Cd4MgBeS2Se4 (Cm)

Cd4MgBeS2Se4 was modelled from Cd2ZnSSe2 (P3m1; itself made from CdSe by substitution) by replacing Zn by Be, then replacing 50% of the Be by Mg in an ordered pattern.

The geometry is from HSE06 (our DFT code, 420 eV cutoff) under symmetry constraints. Values from r2SCAN (our DFT code) and the machine-learned potential PET-OMat-S follow a separate relaxation.

Computing times, on virtual CPUs of a shared AMD EPYC server
Method | k-points | One run
HSE06 (our DFT code) | 7×7×7 | 2.4 min on 16 CPUs
HSE06 (VASP) | 4×4×4 | not given
r2SCAN (our DFT code) | 7×7×7 | 4.1 min on 2 CPUs
SCAN+rVV10 (VASP) | 7×7×7 | not given
r2SCAN+rVV10 (our DFT code) | 7×7×7 | 2.1 min on 2 CPUs
DD-RSH-CAM (our DFT code) | 4×4×4 | 1.8 min on 4 CPUs
PET-OMat-S | n/a | under 1 s on 1 CPU
One run is the wall time to compute the 12-atom cell from scratch, at fixed geometry with those k-points, plus any analysis of its bands, orbitals and charges, which differs between methods. One run of DD-RSH-CAM (our DFT code) leaves out the run for its permittivity. Semilocal runs correct the energies, forces and stresses of HSE06 (VASP) for a coarse k-mesh, and a single run's time leaves them out.

The formation energy's elemental references include the S8 molecule.

The crystal is monoclinic (Cm). Its primitive cell in POSCAR format:
Cd4MgBeS2Se4
1.0
-2.0653 3.5773 0
-6.2454 -3.6058 0.0238
4.1256 -0.003 10.1349
S Mg Be Se Cd
2 1 1 4 4
Direct
0.3905 0.3897 0.781
0.879 0.8803 0.7581
0.9977 0.9972 0.9954
0.4935 0.4884 0.987
0.0282 0.6695 0.0564
0.5318 0.2273 0.0636
0.7108 0.0461 0.4216
0.2135 0.5466 0.427
0.1588 0.8214 0.3177
0.6612 0.3328 0.3225
0.8421 0.1797 0.6842
0.3428 0.671 0.6855

Band gap (eV): HSE06 gives 1.97, r2SCAN gives 1.51
Formation energy (eV/atom): HSE06 gives −0.877, r2SCAN gives −0.902, PET-OMat-S gives −0.737
Volume per atom (Å³): HSE06 gives 25.19, r2SCAN gives 25.13, PET-OMat-S gives 25.84
Bulk modulus (GPa): PET-OMat-S gives 50

In HSE06 the gap is direct in this ordered cell; the valence edge is mainly Se p; the conduction edge is mainly Cd s and Se s. Local-orbital PBEsol in the program GPAW disagrees on the band gap, giving 0.88 eV. OptB86b-vdW in the program VASP disagrees on the band gap, giving 0.93 eV.

At 0 K, PBEsol in our DFT code finds no imaginary vibration at the zone centre.